Relaxed structures from a DFT study of B on Bi's site in Bi2Te3 (R-3m)

They can include metastable forms and reference structures, such as a clean host or a free molecule. Learned potentials proposed many of the starting structures, and made any amorphous part.

A periodic cell (BBi19Te30, charge -2), relaxed in r2SCAN+rVV10:
50
Lattice="-10.9873 3.8061 0 -2.1975 6.3435 -10.4599 -2.1975 -8.8809 -10.4599" pbc="T T T"
Bi -8.671 0.044 -18.994
Bi -13.17 0.011 -18.882
Te -6.596 -1.319 -17.194
Te -10.921 -1.227 -17.185
Te -13.18 2.566 -17.197
Te -13.124 -2.504 -14.316
Te -8.76 -2.489 -14.282
Te -4.372 -2.502 -14.337
Te -10.893 1.338 -14.273
Te -13.201 5.131 -14.263
Te -6.6 1.268 -14.231
Te -8.832 5.146 -14.246
Bi -13.136 0.014 -12.664
Bi -10.973 -3.784 -12.537
Bi -6.558 -3.802 -12.549
Bi -8.718 -0.034 -12.452
Bi -4.383 0.011 -12.544
Bi -11.061 3.772 -12.452
Bi -6.645 3.831 -12.53
Bi -13.238 7.661 -12.539
Te -8.775 -5.058 -10.481
Te -4.35 -4.994 -10.54
Te -10.992 -1.27 -10.473
Te -6.532 -1.294 -10.509
Te -2.26 -1.281 -10.484
Te -4.435 2.513 -10.496
Te -6.558 6.359 -10.497
Te -8.824 2.544 -10.431
Te -11.001 6.354 -10.436
Bi -2.226 -6.296 -8.464
Bi -8.718 -2.478 -8.489
Bi -2.25 1.161 -8.493
Bi -6.591 1.158 -8.422
Bi -11.11 1.293 -8.446
Bi -4.379 5.009 -8.417
Bi -8.779 5.091 -8.428
B -4.415 -2.597 -7.06
Te -6.296 -3.675 -6.789
Te -2.55 -3.677 -6.697
Te -4.417 -0.458 -6.682
Te -8.872 -0.029 -6.698
Te -6.601 3.715 -6.696
Te -2.213 3.707 -6.703
Te -11.026 3.776 -6.712
Te -2.219 -1.205 -3.78
Te -8.781 2.583 -3.812
Te -4.382 2.551 -3.833
Bi -6.612 1.266 -2.046
Bi -2.198 1.382 -1.998
Te -10.988 3.812 -0.013

A periodic cell (BBi19Te30), relaxed in r2SCAN+rVV10:
50
Lattice="-10.9873 3.8061 0 -2.1975 6.3435 -10.4599 -2.1975 -8.8809 -10.4599" pbc="T T T"
Te -4.389 -2.513 -20.867
Bi -8.697 -0.033 -18.974
Bi -13.159 -0.001 -18.827
Te -13.197 2.554 -17.165
Te -6.619 -1.347 -17.127
Te -10.936 -1.242 -17.098
Te -13.145 -2.493 -14.285
Te -8.767 -2.483 -14.273
Te -4.364 -2.475 -14.307
Te -10.964 1.333 -14.219
Te -6.598 1.296 -14.22
Te -13.179 5.131 -14.224
Te -8.795 5.123 -14.219
Bi -13.17 0.026 -12.598
Bi -6.572 3.831 -12.556
Bi -10.966 -3.784 -12.513
Bi -6.572 -3.791 -12.541
Bi -4.414 0.003 -12.497
Bi -11.069 3.796 -12.46
Bi -13.201 7.625 -12.525
Bi -8.745 -0.038 -12.447
Te -8.78 -5.061 -10.459
Te -4.404 -5.037 -10.512
Te -6.582 -1.287 -10.525
Te -2.206 -1.243 -10.496
Te -4.406 2.518 -10.456
Te -10.998 -1.283 -10.439
Te -8.793 2.537 -10.374
Te -10.967 6.343 -10.39
Te -6.59 6.364 -10.413
Bi -2.266 -6.41 -8.478
Bi -8.761 -2.473 -8.469
Bi -6.673 1.172 -8.452
Bi -2.151 1.19 -8.486
Bi -11.078 1.331 -8.446
Bi -4.388 4.995 -8.358
Bi -8.764 5.093 -8.343
B -4.424 -2.58 -7.113
Te -6.305 -3.665 -6.81
Te -2.551 -3.677 -6.794
Te -4.404 -0.404 -6.806
Te -8.887 -0.026 -6.676
Te -2.197 3.713 -6.655
Te -10.999 3.771 -6.656
Te -6.594 3.677 -6.649
Te -2.159 -1.235 -3.761
Te -8.768 2.581 -3.799
Te -4.35 2.558 -3.824
Bi -6.569 1.289 -2.081
Bi -2.177 1.399 -1.987

A periodic cell (BBi19Te30, charge -1, atomic moments summing to 0.6 μB), relaxed in r2SCAN+rVV10:
50
Lattice="-10.9873 3.8061 0 -2.1975 6.3435 -10.4599 -2.1975 -8.8809 -10.4599" pbc="T T T"
Bi -8.689 0.02 -18.993
Bi -13.171 0.009 -18.864
Te -6.609 -1.32 -17.171
Te -10.936 -1.231 -17.153
Te -13.189 2.569 -17.187
Te -13.137 -2.502 -14.307
Te -8.767 -2.49 -14.286
Te -4.37 -2.483 -14.325
Te -10.928 1.342 -14.267
Te -13.195 5.133 -14.266
Te -8.805 5.13 -14.25
Te -6.597 1.286 -14.248
Bi -6.567 -3.799 -12.557
Bi -13.146 0.022 -12.641
Bi -6.608 3.831 -12.55
Bi -10.97 -3.786 -12.532
Bi -8.727 -0.032 -12.461
Bi -4.397 0.015 -12.528
Bi -11.062 3.787 -12.46
Bi -13.221 7.64 -12.536
Te -2.197 -8.863 -10.453
Te -8.78 -5.062 -10.482
Te -4.378 -5.001 -10.53
Te -10.992 -1.273 -10.469
Te -6.551 -1.296 -10.523
Te -2.239 -1.268 -10.496
Te -4.418 2.517 -10.48
Te -6.575 6.36 -10.47
Te -8.807 2.536 -10.413
Te -10.985 6.347 -10.425
Bi -2.251 -6.335 -8.484
Bi -8.732 -2.485 -8.49
Bi -2.214 1.159 -8.497
Bi -11.103 1.306 -8.458
Bi -6.623 1.153 -8.444
Bi -4.385 5.008 -8.399
Bi -8.773 5.088 -8.395
B -4.42 -2.579 -7.11
Te -6.305 -3.675 -6.808
Te -2.546 -3.68 -6.751
Te -4.415 -0.416 -6.73
Te -8.88 -0.032 -6.701
Te -6.591 3.698 -6.68
Te -2.209 3.711 -6.693
Te -11.015 3.774 -6.692
Te -2.193 -1.221 -3.78
Te -4.366 2.547 -3.841
Te -8.78 2.578 -3.811
Bi -6.59 1.274 -2.073
Bi -2.187 1.397 -1.995

A periodic cell (BBi19Te30, charge -2), relaxed in r2SCAN+rVV10:
50
Lattice="-10.9873 3.8061 0 -2.1975 6.3435 -10.4599 -2.1975 -8.8809 -10.4599" pbc="T T T"
Bi -13.124 -0.087 -18.924
Bi -8.685 0.067 -18.909
Te -10.971 -1.335 -17.159
Te -13.053 2.448 -17.173
Te -6.556 -1.339 -17.121
Te -10.688 1.401 -14.552
Te -13.145 -2.46 -14.293
Te -8.694 -2.518 -14.263
Te -13.227 5.141 -14.326
Te -4.25 -2.421 -14.202
Te -6.554 1.33 -14.217
Bi -11.02 -3.748 -12.612
Bi -11.197 3.552 -12.561
Bi -8.743 0.002 -12.504
Bi -4.4 0.088 -12.524
Bi -6.663 3.875 -12.455
Bi -13.185 7.568 -12.517
Bi -6.508 -3.784 -12.448
Bi -12.919 0.8 -12.355
Te -6.636 -1.173 -10.56
Te -8.723 -5.062 -10.462
Te -10.959 -1.271 -10.474
Te -8.886 2.536 -10.481
Te -11.041 6.263 -10.483
Te -4.415 2.549 -10.421
Te -6.592 6.371 -10.428
Te -4.266 -5.031 -10.294
Te -3.079 -1.7 -9.704
B -4.041 -3.455 -8.569
Bi -8.686 -2.486 -8.57
Bi -2.076 -6.552 -8.44
Bi -11.172 1.282 -8.425
Bi -8.832 5.046 -8.439
Bi -4.394 5.047 -8.409
Bi -6.561 1.203 -8.265
Bi -2.354 1.207 -8.189
Te -5.946 -3.475 -7.24
Te -2.489 -3.936 -6.917
Te -8.885 -0.033 -6.693
Te -6.641 3.781 -6.668
Te -11.055 3.73 -6.605
Te -2.166 3.822 -6.646
Te -4.491 0.09 -6.398
Te -2.21 -1.272 -3.828
Te -6.564 -1.205 -3.794
Te -8.775 2.552 -3.805
Te -4.335 2.641 -3.788
Bi -2.1 1.296 -2.213
Bi -6.616 1.211 -2.057
Te -10.961 3.768 -0.05

A periodic cell (BBi37Te57, charge -2), relaxed in r2SCAN+rVV10:
95
Lattice="-4.3949 10.1496 -10.4599 -15.3822 3.8061 0 -4.3949 12.687 10.4599" pbc="T T T"
Bi -13.189 12.698 -8.451
Bi -8.805 12.656 -8.464
Bi -17.59 12.698 -8.436
Te -4.388 7.594 -6.752
Te -15.366 11.412 -6.755
Te -10.99 11.409 -6.753
Te -6.593 11.417 -6.757
Te -17.562 15.248 -6.75
Te -8.803 15.212 -6.78
Te -13.13 15.263 -6.781
Te -17.563 10.144 -3.756
Te -13.168 10.134 -3.753
Te -8.79 10.178 -3.751
Te -4.38 10.181 -3.777
Te -10.983 6.348 -3.746
Te -6.577 6.353 -3.749
Te -10.956 13.949 -3.727
Te -15.358 13.964 -3.742
Te -6.628 13.993 -3.743
Te -17.585 17.794 -3.745
Te -13.173 17.762 -3.744
Te -8.825 17.768 -3.689
Bi -6.567 8.9 -2.076
Bi -17.542 12.688 -2.085
Bi -13.127 12.683 -2.072
Bi -19.772 16.53 -2.092
Bi -17.596 20.331 -2.065
Bi -13.184 5.083 -2.03
Bi -8.768 5.095 -2.048
Bi -4.37 5.207 -1.957
Bi -15.352 8.886 -2.043
Bi -10.949 8.882 -2.047
Bi -15.463 16.443 -1.97
Bi -11.018 16.455 -2.033
Bi -6.612 16.511 -2.02
Bi -13.229 20.254 -2.016
Bi -8.832 20.315 -2.001
Bi -8.682 12.643 -1.945
Te -4.399 7.676 -0.053
Te -17.649 15.199 -0.06
Te -15.372 3.835 0.014
Te -10.98 3.831 -0.001
Te -6.581 3.833 -0.008
Te -2.195 3.845 0.01
Te -13.182 7.629 -0.01
Te -8.771 7.623 -0.043
Te -15.391 11.409 -0.033
Te -10.96 11.4 0.005
Te -6.531 11.374 -0.047
Te -13.239 15.205 0.002
Te -8.786 15.2 0.027
Te -19.798 19.026 -0.015
Te -15.437 19.028 -0.001
Te -10.968 19.023 0.002
Te -17.579 22.84 0.007
Te -13.194 22.809 0.002
Te -21.976 22.852 0.005
Bi -15.394 6.373 2.029
Bi -10.956 6.378 2.022
Bi -6.535 6.407 1.985
Bi -17.674 10.214 1.974
Bi -13.211 10.16 2.027
Bi -8.713 10.183 1.98
Bi -6.6 13.831 1.987
Bi -11.046 13.94 2.019
Bi -15.51 13.979 1.963
Bi -17.645 17.668 1.965
Bi -8.781 17.723 2.026
Bi -13.222 17.76 1.989
Bi -19.791 21.533 2.016
Bi -15.434 21.545 2.02
Bi -10.998 21.549 1.999
B -4.397 10.14 3.403
Te -10.937 8.919 3.681
Te -15.435 8.95 3.695
Te -6.264 9.065 3.709
Te -13.268 12.705 3.69
Te -8.813 12.673 3.698
Te -17.908 12.865 3.681
Te -19.779 16.099 3.692
Te -6.568 16.397 3.698
Te -15.413 16.482 3.669
Te -11.014 16.48 3.69
Te -17.605 20.211 3.696
Te -13.192 20.288 3.698
Te -10.991 11.43 6.744
Te -15.441 11.473 6.73
Te -13.186 15.24 6.728
Te -8.789 15.245 6.743
Te -19.794 19.004 6.729
Te -6.636 11.43 6.776
Te -17.568 15.245 6.762
Bi -10.959 14.012 8.419
Bi -6.629 13.976 8.441
Bi -15.389 13.985 8.451

A periodic cell (BBi37Te57), relaxed in r2SCAN+rVV10:
95
Lattice="-4.3949 10.1496 -10.4599 -15.3822 3.8061 0 -4.3949 12.687 10.4599" pbc="T T T"
Bi -8.813 12.629 -8.439
Bi -17.603 12.687 -8.442
Bi -13.222 12.689 -8.429
Te -8.801 15.197 -6.78
Te -13.148 15.259 -6.787
Te -4.399 7.595 -6.743
Te -15.396 11.397 -6.745
Te -11.008 11.411 -6.727
Te -6.593 11.401 -6.741
Te -17.57 15.234 -6.748
Te -6.599 6.34 -3.764
Te -17.585 10.129 -3.774
Te -13.188 10.153 -3.754
Te -8.815 10.173 -3.769
Te -4.403 10.163 -3.793
Te -15.387 13.974 -3.769
Te -11.012 13.977 -3.752
Te -6.621 13.982 -3.761
Te -13.182 17.788 -3.8
Te -11.005 6.34 -3.744
Te -17.582 17.788 -3.749
Te -8.785 17.772 -3.724
Bi -8.78 5.092 -2.052
Bi -15.365 8.891 -2.051
Bi -10.97 8.883 -2.054
Bi -6.596 8.892 -2.1
Bi -17.569 12.665 -2.109
Bi -13.18 12.714 -2.093
Bi -19.795 16.513 -2.101
Bi -11.019 16.519 -2.127
Bi -13.146 20.275 -2.083
Bi -13.188 5.086 -2.024
Bi -4.392 5.183 -1.987
Bi -8.716 12.648 -1.988
Bi -15.488 16.449 -1.976
Bi -6.59 16.496 -2.026
Bi -17.602 20.315 -2.034
Bi -8.765 20.309 -2
Te -4.413 7.645 -0.091
Te -6.582 11.394 -0.096
Te -17.625 15.196 -0.086
Te -0.015 0.016 0.01
Te -10.994 3.813 -0.006
Te -6.6 3.828 0.007
Te -2.21 3.834 0.012
Te -13.199 7.624 -0.016
Te -8.781 7.623 -0.038
Te -15.405 11.412 -0.034
Te -10.976 11.401 0.001
Te -13.218 15.203 0.014
Te -8.806 15.198 0.015
Te -19.795 19.005 -0.015
Te -15.421 19.027 0.018
Te -10.995 19.017 0.007
Te -21.99 22.828 0.005
Te -17.591 22.833 0.012
Te -13.213 22.816 0.005
Bi -6.53 6.316 1.919
Bi -17.695 10.13 1.902
Bi -8.781 10.214 1.927
Bi -6.697 13.863 1.908
Bi -15.449 14.023 1.922
Bi -17.545 17.687 1.917
Bi -15.395 6.358 2.034
Bi -10.981 6.362 2.014
Bi -13.238 10.145 2.027
Bi -11.065 13.936 2.046
Bi -8.788 17.729 2.038
Bi -13.179 17.772 2.033
Bi -19.797 21.52 2.029
Bi -11.003 21.548 2.012
Bi -15.432 21.557 2.045
B -4.414 10.134 3.217
Te -17.92 12.859 3.53
Te -19.802 16.104 3.502
Te -6.29 9.049 3.582
Te -15.454 8.925 3.692
Te -10.955 8.909 3.67
Te -13.278 12.689 3.703
Te -8.827 12.671 3.697
Te -6.593 16.391 3.693
Te -15.386 16.483 3.695
Te -11.003 16.473 3.73
Te -17.608 20.209 3.701
Te -13.194 20.293 3.73
Te -15.414 11.447 6.737
Te -10.998 11.407 6.721
Te -6.589 11.432 6.731
Te -13.194 15.226 6.732
Te -8.807 15.217 6.721
Te -19.799 19.008 6.718
Te -17.59 15.231 6.752
Bi -10.952 13.937 8.39
Bi -6.62 13.957 8.394
Bi -15.369 13.98 8.451

A periodic cell (BBi37Te57, charge -1, atomic moments summing to 0.6 μB), relaxed in r2SCAN+rVV10:
95
Lattice="-4.3949 10.1496 -10.4599 -15.3822 3.8061 0 -4.3949 12.687 10.4599" pbc="T T T"
Bi -8.801 12.656 -8.46
Bi -17.588 12.687 -8.445
Bi -13.191 12.701 -8.449
Te -4.389 7.593 -6.754
Te -15.372 11.405 -6.76
Te -10.99 11.413 -6.752
Te -6.588 11.413 -6.755
Te -17.567 15.239 -6.757
Te -8.799 15.209 -6.776
Te -13.131 15.266 -6.797
Te -6.589 6.346 -3.755
Te -17.574 10.146 -3.766
Te -8.801 10.17 -3.761
Te -4.393 10.171 -3.786
Te -15.371 13.969 -3.755
Te -6.616 13.979 -3.755
Te -17.587 17.783 -3.75
Te -13.171 17.769 -3.759
Te -10.995 6.35 -3.741
Te -13.18 10.15 -3.75
Te -10.975 13.963 -3.735
Te -8.806 17.76 -3.7
Bi -8.776 5.089 -2.05
Bi -10.967 8.893 -2.05
Bi -6.578 8.897 -2.079
Bi -17.558 12.687 -2.095
Bi -13.157 12.701 -2.068
Bi -19.782 16.512 -2.085
Bi -13.183 5.087 -2.025
Bi -4.38 5.184 -1.985
Bi -15.367 8.895 -2.048
Bi -8.708 12.65 -1.982
Bi -15.456 16.457 -1.989
Bi -11.01 16.478 -2.049
Bi -6.599 16.494 -2.026
Bi -17.592 20.307 -2.046
Bi -13.192 20.269 -2.04
Bi -8.801 20.304 -2.007
Te -4.398 7.671 -0.067
Te -6.553 11.384 -0.069
Te -17.627 15.199 -0.068
Te -0.005 0.017 0.006
Te -10.986 3.816 -0.01
Te -6.584 3.831 -0.01
Te -2.2 3.842 0.002
Te -13.189 7.628 -0.019
Te -8.773 7.625 -0.041
Te -15.394 11.419 -0.033
Te -10.966 11.408 -0.003
Te -13.226 15.209 0.007
Te -8.791 15.195 0.018
Te -19.791 19.007 -0.015
Te -15.422 19.019 0.008
Te -10.983 19.017 0.007
Te -21.985 22.831 0.002
Te -17.58 22.832 0.003
Te -13.201 22.813 0
Bi -6.515 6.384 1.939
Bi -17.678 10.187 1.943
Bi -17.61 17.655 1.948
Bi -15.39 6.369 2.019
Bi -10.964 6.364 2.008
Bi -13.208 10.155 2.017
Bi -8.722 10.196 1.951
Bi -6.624 13.83 1.963
Bi -11.047 13.939 2.025
Bi -15.495 13.99 1.957
Bi -8.786 17.719 2.028
Bi -13.203 17.755 2.016
Bi -19.789 21.525 2.02
Bi -15.425 21.542 2.028
Bi -11 21.549 2.009
B -4.403 10.13 3.296
Te -17.903 12.852 3.627
Te -19.786 16.103 3.626
Te -15.434 8.936 3.686
Te -10.936 8.908 3.665
Te -6.282 9.046 3.655
Te -13.265 12.693 3.695
Te -8.816 12.67 3.702
Te -6.574 16.396 3.695
Te -15.402 16.479 3.692
Te -11.003 16.473 3.715
Te -17.604 20.215 3.696
Te -13.193 20.287 3.719
Te -15.42 11.447 6.735
Te -10.995 11.417 6.732
Te -13.195 15.227 6.73
Te -8.798 15.238 6.738
Te -19.794 19.014 6.728
Te -6.615 11.432 6.76
Te -17.585 15.232 6.759
Bi -15.38 13.97 8.449
Bi -10.964 13.971 8.413
Bi -6.617 13.975 8.428

A periodic cell (BBi37Te57), relaxed in r2SCAN+rVV10:
95
Lattice="-4.3949 10.1496 -10.4599 -15.3822 3.8061 0 -4.3949 12.687 10.4599" pbc="T T T"
Te -4.408 10.161 -10.449
Bi -8.805 12.642 -8.426
Bi -17.592 12.692 -8.426
Bi -13.212 12.696 -8.413
Te -4.401 7.604 -6.71
Te -15.396 11.4 -6.71
Te -11.01 11.415 -6.701
Te -6.6 11.417 -6.708
Te -17.571 15.245 -6.716
Te -8.809 15.212 -6.742
Te -13.149 15.281 -6.748
Te -11.003 6.332 -3.775
Te -6.6 6.324 -3.792
Te -17.588 10.122 -3.798
Te -13.191 10.142 -3.791
Te -4.396 10.148 -3.828
Te -8.808 10.158 -3.796
Te -15.383 13.967 -3.806
Te -11 13.964 -3.788
Te -6.619 13.969 -3.786
Te -17.583 17.78 -3.798
Te -13.169 17.791 -3.808
Te -8.785 17.761 -3.755
Bi -8.795 5.08 -2.062
Bi -15.379 8.882 -2.066
Bi -10.986 8.877 -2.066
Bi -6.604 8.882 -2.113
Bi -17.579 12.667 -2.117
Bi -13.189 12.708 -2.111
Bi -19.796 16.502 -2.115
Bi -11.023 16.506 -2.143
Bi -17.609 20.305 -2.055
Bi -13.164 20.275 -2.088
Bi -13.195 5.078 -2.035
Bi -4.404 5.17 -1.994
Bi -8.724 12.641 -1.991
Bi -15.486 16.453 -2.007
Bi -6.601 16.489 -2.039
Bi -8.773 20.302 -2.017
Te -4.404 7.652 -0.089
Te -6.571 11.396 -0.091
Te -17.609 15.209 -0.102
Te -10.994 3.81 -0.005
Te -6.603 3.827 0.008
Te -2.211 3.83 0.012
Te -13.199 7.626 -0.016
Te -8.784 7.623 -0.042
Te -15.4 11.415 -0.036
Te -10.982 11.404 0.002
Te -13.227 15.209 0.004
Te -8.807 15.198 0.019
Te -19.792 19.004 -0.02
Te -15.424 19.014 0.01
Te -10.997 19.019 0.003
Te -21.989 22.828 0.005
Te -17.591 22.83 0.012
Te -13.214 22.822 0.007
Bi -6.517 6.33 1.933
Bi -17.686 10.142 1.92
Bi -8.769 10.224 1.935
Bi -6.683 13.873 1.924
Bi -15.45 14.031 1.928
Bi -17.548 17.679 1.933
Bi -15.389 6.364 2.049
Bi -10.97 6.371 2.024
Bi -13.227 10.156 2.039
Bi -13.171 17.775 2.044
Bi -19.784 21.524 2.04
Bi -10.996 21.554 2.025
Bi -11.057 13.949 2.054
Bi -8.783 17.737 2.051
Bi -15.42 21.556 2.052
B -4.414 10.14 3.246
Te -6.293 9.057 3.586
Te -17.918 12.865 3.571
Te -19.801 16.111 3.558
Te -15.451 8.934 3.724
Te -10.949 8.919 3.71
Te -13.285 12.705 3.729
Te -8.832 12.681 3.727
Te -6.598 16.405 3.727
Te -15.389 16.491 3.724
Te -17.61 20.214 3.732
Te -11.002 16.483 3.768
Te -13.197 20.3 3.761
Te -15.422 11.434 6.696
Te -11 11.404 6.685
Te -6.591 11.416 6.705
Te -17.58 15.223 6.72
Te -13.196 15.215 6.695
Te -8.802 15.206 6.691
Te -19.793 18.992 6.689
Bi -10.968 13.935 8.378
Bi -6.628 13.948 8.383
Bi -15.379 13.967 8.434

A periodic cell (BBi19Te30), relaxed in r2SCAN+rVV10:
50
Lattice="-10.9873 3.8061 0 -2.1975 6.3435 -10.4599 -2.1975 -8.8809 -10.4599" pbc="T T T"
Bi -13.187 -0.003 -18.854
Bi -8.701 0.047 -18.885
Te -10.962 -1.267 -17.152
Te -6.607 -1.338 -17.106
Te -13.198 2.545 -17.147
Te -13.133 -2.514 -14.264
Te -4.37 -2.476 -14.311
Te -11.019 1.333 -14.283
Te -13.188 5.178 -14.277
Te -8.733 -2.52 -14.231
Te -6.614 1.335 -14.248
Bi -13.166 0.057 -12.563
Bi -10.973 -3.807 -12.487
Bi -6.57 -3.758 -12.535
Bi -8.777 0.009 -12.456
Bi -4.402 0.042 -12.545
Bi -11.036 3.831 -12.526
Bi -6.641 3.845 -12.505
Bi -13.154 7.648 -12.462
Te -6.637 -1.255 -10.587
Te -13.139 2.587 -10.581
Te -8.759 -5.079 -10.451
Te -4.405 2.526 -10.477
Te -6.568 6.369 -10.457
Te -2.21 -8.841 -10.442
Te -10.995 -1.271 -10.437
Te -8.813 2.528 -10.435
Te -10.975 6.349 -10.439
Te -4.397 -4.224 -9.819
Bi -8.757 -2.547 -8.461
Bi -6.631 1.117 -8.492
Bi -2.2 1.144 -8.521
Bi -2.267 -6.289 -8.388
Bi -11.094 1.276 -8.439
Bi -4.389 5.01 -8.381
Bi -8.741 5.075 -8.373
B -4.436 -3.033 -7.783
Te -4.417 -0.779 -7.205
Te -6.384 -3.775 -6.713
Te -2.521 -3.747 -6.67
Te -8.86 -0.033 -6.707
Te -6.585 3.679 -6.668
Te -2.209 3.69 -6.689
Te -11.006 3.773 -6.694
Te -4.35 2.547 -3.86
Te -6.541 -1.184 -3.828
Te -2.172 -1.187 -3.782
Te -8.758 2.582 -3.789
Bi -2.179 1.246 -2.119
Bi -6.546 1.281 -2.082

A periodic cell (BBi19Te30), relaxed in r2SCAN+rVV10:
50
Lattice="-10.9873 3.8061 0 -2.1975 6.3435 -10.4599 -2.1975 -8.8809 -10.4599" pbc="T T T"
Bi -8.826 -0.11 -18.913
Bi -13.201 0.019 -18.873
Te -11.017 -1.286 -17.133
Te -6.623 -1.33 -17.121
Te -13.138 2.54 -17.141
Te -13.152 -2.477 -14.275
Te -4.356 -2.444 -14.267
Te -13.199 5.183 -14.256
Te -8.746 -2.471 -14.243
Te -6.592 1.332 -14.237
Te -10.932 1.37 -14.238
Bi -13.099 0.137 -12.574
Bi -10.996 -3.804 -12.538
Bi -6.621 -3.726 -12.499
Bi -4.381 0.044 -12.501
Bi -6.625 3.831 -12.542
Bi -13.187 7.613 -12.475
Bi -8.709 -0.005 -12.41
Bi -11.021 3.85 -12.428
Te -2.216 -8.826 -10.45
Te -8.773 -5.046 -10.471
Te -6.56 -1.221 -10.491
Te -13.174 2.6 -10.511
Te -4.417 2.568 -10.453
Te -10.99 6.399 -10.475
Te -6.605 6.364 -10.456
Te -10.97 -1.278 -10.437
Te -8.813 2.571 -10.434
Te -4.391 -4.654 -10.093
Bi -8.708 -2.503 -8.529
Bi -11.04 1.288 -8.524
Bi -2.175 -6.436 -8.4
Bi -4.412 5.029 -8.394
Bi -8.831 5.058 -8.393
Bi -6.519 1.207 -8.271
Bi -2.303 1.229 -8.315
B -4.42 -3.866 -8.031
Te -6.274 -3.769 -6.859
Te -2.586 -3.726 -6.852
Te -8.848 -0.029 -6.694
Te -11.043 3.749 -6.672
Te -2.199 3.824 -6.654
Te -4.399 -0.006 -6.583
Te -6.643 3.791 -6.64
Te -6.572 -1.183 -3.825
Te -2.192 -1.163 -3.803
Te -8.789 2.591 -3.811
Te -4.37 2.655 -3.819
Bi -2.218 1.307 -2.153
Bi -6.606 1.276 -2.084

A periodic cell (BBi19Te30), relaxed in HSE06:
50
Lattice="-10.9873 3.8061 0 -2.1975 6.3435 -10.4599 -2.1975 -8.8809 -10.4599" pbc="T T T"
Te -4.391 -2.508 -20.865
Bi -8.69 -0.041 -18.987
Bi -13.155 0 -18.832
Te -6.615 -1.348 -17.159
Te -13.196 2.559 -17.186
Te -10.938 -1.244 -17.13
Te -4.374 -2.478 -14.269
Te -13.149 -2.496 -14.248
Te -8.77 -2.488 -14.238
Te -10.972 1.335 -14.2
Te -6.598 1.301 -14.197
Te -13.184 5.131 -14.21
Te -8.779 5.119 -14.202
Bi -13.17 0.031 -12.596
Bi -10.965 -3.784 -12.502
Bi -6.575 -3.793 -12.528
Bi -4.416 0.01 -12.485
Bi -11.076 3.795 -12.452
Bi -6.574 3.83 -12.547
Bi -13.212 7.62 -12.518
Bi -8.737 -0.036 -12.436
Te -8.777 -5.061 -10.456
Te -4.401 -5.051 -10.515
Te -6.584 -1.288 -10.522
Te -2.207 -1.244 -10.494
Te -10.996 -1.281 -10.436
Te -8.793 2.533 -10.371
Te -4.404 2.515 -10.449
Te -10.972 6.34 -10.386
Te -6.585 6.369 -10.41
Bi -2.266 -6.419 -8.49
Bi -8.767 -2.467 -8.478
Bi -6.673 1.168 -8.461
Bi -2.146 1.183 -8.499
Bi -11.076 1.342 -8.458
Bi -4.383 4.988 -8.363
Bi -8.761 5.089 -8.351
B -4.42 -2.573 -7.135
Te -6.297 -3.654 -6.846
Te -2.551 -3.668 -6.827
Te -4.401 -0.395 -6.825
Te -8.882 -0.017 -6.706
Te -6.588 3.683 -6.675
Te -2.193 3.719 -6.685
Te -10.995 3.776 -6.684
Te -8.777 2.572 -3.762
Te -4.355 2.551 -3.79
Te -2.17 -1.248 -3.736
Bi -6.571 1.282 -2.073
Bi -2.179 1.406 -1.973

A periodic cell (BBi19Te30, charge -1, net moment 1 μB), relaxed in HSE06:
50
Lattice="-10.9873 3.8061 0 -2.1975 6.3435 -10.4599 -2.1975 -8.8809 -10.4599" pbc="T T T"
Bi -8.682 0.015 -18.996
Bi -13.17 -0.001 -18.87
Te -6.606 -1.325 -17.201
Te -10.934 -1.239 -17.187
Te -13.195 2.558 -17.23
Te -13.141 -2.496 -14.273
Te -4.369 -2.488 -14.295
Te -8.768 -2.485 -14.25
Te -10.938 1.332 -14.214
Te -6.597 1.294 -14.214
Te -13.186 5.132 -14.211
Te -8.802 5.129 -14.219
Bi -13.151 0.022 -12.633
Bi -10.973 -3.786 -12.527
Bi -6.568 -3.786 -12.549
Bi -8.724 -0.027 -12.456
Bi -4.403 0.014 -12.527
Bi -11.056 3.787 -12.455
Bi -6.611 3.838 -12.545
Bi -13.225 7.65 -12.532
Te -8.777 -5.062 -10.481
Te -4.382 -5.031 -10.543
Te -10.991 -1.273 -10.471
Te -6.571 -1.283 -10.534
Te -2.224 -1.25 -10.508
Te -4.418 2.511 -10.481
Te -6.572 6.367 -10.47
Te -2.197 -8.859 -10.45
Te -8.811 2.536 -10.416
Te -10.987 6.342 -10.426
Bi -2.254 -6.336 -8.491
Bi -8.733 -2.481 -8.495
Bi -6.63 1.147 -8.456
Bi -2.208 1.156 -8.503
Bi -11.099 1.309 -8.47
Bi -4.382 5.004 -8.403
Bi -8.773 5.084 -8.405
B -4.417 -2.581 -7.127
Te -6.296 -3.67 -6.833
Te -2.546 -3.676 -6.774
Te -4.415 -0.415 -6.756
Te -8.876 -0.028 -6.731
Te -6.594 3.695 -6.719
Te -2.21 3.716 -6.72
Te -11.01 3.77 -6.726
Te -2.199 -1.228 -3.75
Te -8.779 2.578 -3.784
Te -4.366 2.564 -3.789
Bi -6.592 1.27 -2.069
Bi -2.186 1.393 -1.989
